Relaxed structures: CaMg2Bi2

One point defect at a time was put into CaMg2Bi2: Mg-on-Ca antisite; Bi vacancy. The perfect cell has 30 atoms. Its lattice was held, and the atoms relaxed.

A neutral Mg-on-Ca antisite in CaMg2Bi2 (P-3m1), 30-atom cell, relaxed in PBEsol (VASP):
{"group": "P-31m", "cell": {"a": 8.201, "c": 15.185}, "sites": [["Bi", "6k", 0, 0.3246, 0.1151], ["Bi", "6k", 0, 0.3356, 0.6199], ["Ca", "1b", 0, 0, 0.5], ["Ca", "2c", "1/3", "2/3", 0], ["Ca", "2d", "1/3", "2/3", 0.5], ["Mg", "1a", 0, 0, 0], ["Mg", "6k", 0, 0.3297, 0.3123], ["Mg", "6k", 0, 0.3383, 0.8162]]}

A neutral Bi vacancy in CaMg2Bi2 (P-3m1), 30-atom cell, spin-polarized, relaxed in PBEsol (VASP):
{"group": "P31m", "cell": {"a": 8.201, "c": 15.185}, "sites": [["Bi", "1a", 0, 0, 0.6189], ["Bi", "2b", "1/3", "2/3", 0.1229], ["Bi", "2b", "1/3", "2/3", 0.6207], ["Bi", "3c", 0, 0.3288, 0.8846], ["Bi", "3c", 0, 0.3312, 0.3793], ["Ca", "3c", 0, 0.6557, 0.0019], ["Ca", "3c", 0, 0.6672, 0.4986], ["Mg", "1a", 0, 0, 0.3133], ["Mg", "1a", 0, 0, 0.8133], ["Mg", "2b", "1/3", "2/3", 0.3134], ["Mg", "2b", "1/3", "2/3", 0.8171], ["Mg", "3c", 0, 0.2949, 0.1785], ["Mg", "3c", 0, 0.3322, 0.6863]]}
